Relaxed structures: NbBr2I2

In NbBr2I2, one I atom in 16 (site 1 of 2) was replaced by S, Se or Te. All runs used one cell of 40 atoms, in which the atoms and the lattice relaxed.

NbBr2I2 (Immm), relaxed in HSE06+D3 (VASP):
{"group": "Immm", "cell": {"a": 7.576, "b": 8.665, "c": 10.272}, "sites": [["Br", "8n", 0.2376, 0.283, 0], ["I", "4i", 0, 0, 0.2172], ["I", "4j", 0, 0.5, 0.3154], ["Nb", "4e", 0.2099, 0, 0]]}

NbBr2I2 (Immm), relaxed in r2SCAN+rVV10 (our DFT code):
{"group": "Immm", "cell": {"a": 7.611, "b": 8.546, "c": 10.005}, "sites": [["Br", "8n", 0.2378, 0.2887, 0], ["I", "4i", 0, 0, 0.2241], ["I", "4j", 0, 0.5, 0.3078], ["Nb", "4e", 0.2105, 0, 0]]}

S substituting for I (site 1 of 2) in NbBr2I2 (Immm), 1 in 16, spin-polarized, relaxed in HSE06+D3 (VASP):
{"group": "Fmm2", "cell": {"a": 15.155, "b": 17.331, "c": 20.449}, "sites": [["Br", "16e", 0.1191, 0.1412, 0.5038], ["Br", "16e", 0.1215, 0.1416, 0.9972], ["Br", "16e", 0.1294, 0.1089, 0.2487], ["Br", "16e", 0.1318, 0.1082, 0.7505], ["I", "4a", 0, 0, 0.3933], ["I", "4a", 0, 0, 0.6113], ["I", "4a", 0, 0, 0.8931], ["I", "8b", 0.25, 0.25, 0.1408], ["I", "8b", 0.25, 0.25, 0.3588], ["I", "8c", 0, 0.2485, 0.6572], ["I", "8c", 0, 0.2498, 0.8427], ["I", "8d", 0.2459, 0, 0.4074], ["I", "8d", 0.2468, 0, 0.096], ["Nb", "8d", 0.1046, 0, 0.5017], ["Nb", "8d", 0.1065, 0, 0.0036], ["Nb", "16e", 0.145, 0.25, 0.2498], ["S", "4a", 0, 0, 0.0858]]}

S substituting for I (site 1 of 2) in NbBr2I2 (Immm), 1 in 16, spin-polarized, relaxed in rVV10 (our DFT code):
{"group": "Fmm2", "cell": {"a": 15.405, "b": 17.114, "c": 19.761}, "sites": [["Br", "16e", 0.1194, 0.1455, 0.5021], ["Br", "16e", 0.121, 0.1461, 0.999], ["Br", "16e", 0.1279, 0.1046, 0.2477], ["Br", "16e", 0.1318, 0.1038, 0.7511], ["I", "4a", 0, 0, 0.3856], ["I", "4a", 0, 0, 0.6154], ["I", "4a", 0, 0, 0.8892], ["I", "8b", 0.25, 0.25, 0.135], ["I", "8b", 0.25, 0.25, 0.3646], ["I", "8c", 0, 0.2473, 0.651], ["I", "8c", 0, 0.25, 0.8493], ["I", "8d", 0.2475, 0, 0.4009], ["I", "8d", 0.2477, 0, 0.1021], ["Nb", "8d", 0.105, 0, 0.5], ["Nb", "8d", 0.1062, 0, 0.006], ["Nb", "16e", 0.1447, 0.25, 0.7499], ["S", "4a", 0, 0, 0.0929]]}

S substituting for I (site 1 of 2) in NbBr2I2 (Immm), 1 in 16, spin-polarized, relaxed in r2SCAN+D3(BJ) (our DFT code):
{"group": "Fmm2", "cell": {"a": 15.23, "b": 17.134, "c": 20.033}, "sites": [["Br", "16e", 0.1194, 0.1437, 0.5026], ["Br", "16e", 0.1211, 0.1443, 0.9984], ["Br", "16e", 0.1288, 0.1064, 0.2483], ["Br", "16e", 0.1317, 0.1057, 0.7509], ["I", "4a", 0, 0, 0.3893], ["I", "4a", 0, 0, 0.6129], ["I", "4a", 0, 0, 0.8915], ["I", "8b", 0.25, 0.25, 0.1381], ["I", "8b", 0.25, 0.25, 0.3616], ["I", "8c", 0, 0.248, 0.654], ["I", "8c", 0, 0.2499, 0.8462], ["I", "8d", 0.2469, 0, 0.4039], ["I", "8d", 0.2474, 0, 0.0991], ["Nb", "8d", 0.105, 0, 0.5005], ["Nb", "8d", 0.1068, 0, 0.0049], ["Nb", "16e", 0.1446, 0.25, 0.2499], ["S", "4a", 0, 0, 0.0892]]}

S substituting for I (site 1 of 2) in NbBr2I2 (Immm), 1 in 16, spin-polarized, relaxed in r2SCAN+rVV10 (our DFT code):
{"group": "Fmm2", "cell": {"a": 15.21, "b": 17.081, "c": 19.928}, "sites": [["Br", "16e", 0.1194, 0.1441, 0.5024], ["Br", "16e", 0.1212, 0.1447, 0.9985], ["Br", "16e", 0.1285, 0.1059, 0.2482], ["Br", "16e", 0.1317, 0.1052, 0.7509], ["I", "4a", 0, 0, 0.3885], ["I", "4a", 0, 0, 0.6134], ["I", "4a", 0, 0, 0.891], ["I", "8b", 0.25, 0.25, 0.1375], ["I", "8b", 0.25, 0.25, 0.3622], ["I", "8c", 0, 0.2477, 0.6534], ["I", "8c", 0, 0.2499, 0.8468], ["I", "8d", 0.247, 0, 0.4034], ["I", "8d", 0.2477, 0, 0.0996], ["Nb", "8d", 0.1049, 0, 0.5005], ["Nb", "8d", 0.1067, 0, 0.005], ["Nb", "16e", 0.1446, 0.25, 0.7499], ["S", "4a", 0, 0, 0.0901]]}

Se substituting for I (site 1 of 2) in NbBr2I2 (Immm), 1 in 16, spin-polarized, relaxed in HSE06+D3 (VASP):
{"group": "Fmm2", "cell": {"a": 15.181, "b": 17.334, "c": 20.428}, "sites": [["Br", "16e", 0.1189, 0.1411, 0.5032], ["Br", "16e", 0.122, 0.1418, 0.9969], ["Br", "16e", 0.1302, 0.1086, 0.2487], ["Br", "16e", 0.1313, 0.1085, 0.7503], ["I", "4a", 0, 0, 0.3925], ["I", "4a", 0, 0, 0.6109], ["I", "4a", 0, 0, 0.8942], ["I", "8b", 0.25, 0.25, 0.1406], ["I", "8b", 0.25, 0.25, 0.3586], ["I", "8c", 0, 0.2494, 0.6569], ["I", "8c", 0, 0.2496, 0.3424], ["I", "8d", 0.246, 0, 0.4072], ["I", "8d", 0.2485, 0, 0.0958], ["Nb", "8d", 0.1043, 0, 0.5012], ["Nb", "8d", 0.1082, 0, 0.0041], ["Nb", "16e", 0.145, 0.2498, 0.2496], ["Se", "4a", 0, 0, 0.0939]]}

Se substituting for I (site 1 of 2) in NbBr2I2 (Immm), 1 in 16, spin-polarized, relaxed in rVV10 (our DFT code):
{"group": "Fmm2", "cell": {"a": 15.43, "b": 17.112, "c": 19.755}, "sites": [["Br", "16e", 0.1192, 0.1455, 0.5016], ["Br", "16e", 0.1214, 0.1463, 0.9986], ["Br", "16e", 0.129, 0.1042, 0.2478], ["Br", "16e", 0.1311, 0.1041, 0.7509], ["I", "4a", 0, 0, 0.3849], ["I", "4a", 0, 0, 0.615], ["I", "4a", 0, 0, 0.8902], ["I", "8b", 0.25, 0.25, 0.1348], ["I", "8b", 0.25, 0.25, 0.3644], ["I", "8c", 0, 0.2486, 0.6508], ["I", "8c", 0, 0.2494, 0.3489], ["I", "8d", 0.2476, 0, 0.4007], ["I", "8d", 0.2492, 0, 0.1018], ["Nb", "8d", 0.1047, 0, 0.4995], ["Nb", "8d", 0.1079, 0, 0.0062], ["Nb", "16e", 0.1447, 0.2499, 0.2497], ["Se", "4a", 0, 0, 0.1014]]}

Se substituting for I (site 1 of 2) in NbBr2I2 (Immm), 1 in 16, spin-polarized, relaxed in r2SCAN+D3(BJ) (our DFT code):
{"group": "Fmm2", "cell": {"a": 15.255, "b": 17.131, "c": 20.019}, "sites": [["Br", "16e", 0.1191, 0.1437, 0.5021], ["Br", "16e", 0.1217, 0.1444, 0.9981], ["Br", "16e", 0.1296, 0.106, 0.2483], ["Br", "16e", 0.1312, 0.1059, 0.7507], ["I", "4a", 0, 0, 0.3885], ["I", "4a", 0, 0, 0.6125], ["I", "4a", 0, 0, 0.8925], ["I", "8b", 0.25, 0.25, 0.1379], ["I", "8b", 0.25, 0.25, 0.3613], ["I", "8c", 0, 0.2489, 0.6538], ["I", "8c", 0, 0.2495, 0.3459], ["I", "8d", 0.2469, 0, 0.4038], ["I", "8d", 0.249, 0, 0.0989], ["Nb", "8d", 0.1047, 0, 0.5], ["Nb", "8d", 0.1084, 0, 0.0052], ["Nb", "16e", 0.1446, 0.2498, 0.2497], ["Se", "4a", 0, 0, 0.0974]]}

Se substituting for I (site 1 of 2) in NbBr2I2 (Immm), 1 in 16, spin-polarized, relaxed in r2SCAN+rVV10 (our DFT code):
{"group": "Fmm2", "cell": {"a": 15.235, "b": 17.079, "c": 19.916}, "sites": [["Br", "16e", 0.1192, 0.1442, 0.502], ["Br", "16e", 0.1216, 0.1449, 0.9982], ["Br", "16e", 0.1294, 0.1056, 0.2482], ["Br", "16e", 0.1311, 0.1055, 0.7507], ["I", "4a", 0, 0, 0.3879], ["I", "4a", 0, 0, 0.613], ["I", "4a", 0, 0, 0.8921], ["I", "8b", 0.25, 0.25, 0.1373], ["I", "8b", 0.25, 0.25, 0.3619], ["I", "8c", 0, 0.2488, 0.6532], ["I", "8c", 0, 0.2495, 0.3464], ["I", "8d", 0.2471, 0, 0.4032], ["I", "8d", 0.2492, 0, 0.0994], ["Nb", "8d", 0.1046, 0, 0.5], ["Nb", "8d", 0.1083, 0, 0.0054], ["Nb", "16e", 0.1447, 0.2498, 0.2497], ["Se", "4a", 0, 0, 0.0982]]}

Te substituting for I (site 1 of 2) in NbBr2I2 (Immm), 1 in 16, spin-polarized, relaxed in HSE06+D3 (VASP):
{"group": "Fmm2", "cell": {"a": 15.221, "b": 17.321, "c": 20.445}, "sites": [["Br", "16e", 0.1184, 0.1413, 0.5023], ["Br", "16e", 0.1228, 0.1421, 0.9967], ["Br", "16e", 0.1302, 0.1091, 0.7499], ["Br", "16e", 0.132, 0.1078, 0.249], ["I", "4a", 0, 0, 0.3914], ["I", "4a", 0, 0, 0.6099], ["I", "4a", 0, 0, 0.8956], ["I", "8b", 0.25, 0.25, 0.1405], ["I", "8b", 0.25, 0.25, 0.3581], ["I", "8c", 0, 0.2483, 0.3419], ["I", "8c", 0, 0.2485, 0.1568], ["I", "8d", 0.2459, 0, 0.4069], ["I", "8d", 0.249, 0, 0.5952], ["Nb", "8d", 0.1038, 0, 0.5003], ["Nb", "8d", 0.1104, 0, 0.0044], ["Nb", "16e", 0.145, 0.2494, 0.2494], ["Te", "4a", 0, 0, 0.1058]]}

Te substituting for I (site 1 of 2) in NbBr2I2 (Immm), 1 in 16, spin-polarized, relaxed in rVV10 (our DFT code):
{"group": "Fmm2", "cell": {"a": 15.477, "b": 17.112, "c": 19.783}, "sites": [["Br", "16e", 0.1187, 0.1456, 0.5007], ["Br", "16e", 0.1221, 0.1466, 0.9981], ["Br", "16e", 0.1298, 0.1045, 0.7504], ["Br", "16e", 0.1318, 0.1036, 0.2489], ["I", "4a", 0, 0, 0.384], ["I", "4a", 0, 0, 0.614], ["I", "4a", 0, 0, 0.8912], ["I", "8b", 0.25, 0.25, 0.1349], ["I", "8b", 0.25, 0.25, 0.3641], ["I", "8c", 0, 0.2482, 0.3483], ["I", "8c", 0, 0.2484, 0.1509], ["I", "8d", 0.2475, 0, 0.4002], ["I", "8d", 0.2485, 0, 0.6007], ["Nb", "8d", 0.1043, 0, 0.4986], ["Nb", "8d", 0.1102, 0, 0.0057], ["Nb", "16e", 0.1448, 0.2496, 0.2496], ["Te", "4a", 0, 0, 0.1128]]}

Te substituting for I (site 1 of 2) in NbBr2I2 (Immm), 1 in 16, spin-polarized, relaxed in r2SCAN+D3(BJ) (our DFT code):
{"group": "Fmm2", "cell": {"a": 15.299, "b": 17.131, "c": 20.035}, "sites": [["Br", "16e", 0.1187, 0.1437, 0.5013], ["Br", "16e", 0.1223, 0.1447, 0.9976], ["Br", "16e", 0.13, 0.1064, 0.7502], ["Br", "16e", 0.1318, 0.1055, 0.249], ["I", "4a", 0, 0, 0.3876], ["I", "4a", 0, 0, 0.6116], ["I", "4a", 0, 0, 0.8937], ["I", "8b", 0.25, 0.25, 0.1379], ["I", "8b", 0.25, 0.25, 0.361], ["I", "8c", 0, 0.2484, 0.3453], ["I", "8c", 0, 0.2487, 0.1538], ["I", "8d", 0.2467, 0, 0.4033], ["I", "8d", 0.2486, 0, 0.5981], ["Nb", "8d", 0.1041, 0, 0.4992], ["Nb", "8d", 0.1106, 0, 0.0051], ["Nb", "16e", 0.1447, 0.2495, 0.2496], ["Te", "4a", 0, 0, 0.109]]}

Te substituting for I (site 1 of 2) in NbBr2I2 (Immm), 1 in 16, spin-polarized, relaxed in r2SCAN+rVV10 (our DFT code):
{"group": "Fmm2", "cell": {"a": 15.281, "b": 17.078, "c": 19.937}, "sites": [["Br", "16e", 0.1187, 0.1442, 0.5012], ["Br", "16e", 0.1223, 0.1452, 0.9977], ["Br", "16e", 0.13, 0.106, 0.7503], ["Br", "16e", 0.1317, 0.105, 0.249], ["I", "4a", 0, 0, 0.3869], ["I", "4a", 0, 0, 0.6121], ["I", "4a", 0, 0, 0.8931], ["I", "8b", 0.25, 0.25, 0.1373], ["I", "8b", 0.25, 0.25, 0.3616], ["I", "8c", 0, 0.2484, 0.3459], ["I", "8c", 0, 0.2486, 0.1532], ["I", "8d", 0.2469, 0, 0.4028], ["I", "8d", 0.2485, 0, 0.5986], ["Nb", "8d", 0.1041, 0, 0.4991], ["Nb", "8d", 0.1105, 0, 0.0052], ["Nb", "16e", 0.1448, 0.2496, 0.2496], ["Te", "4a", 0, 0, 0.1098]]}
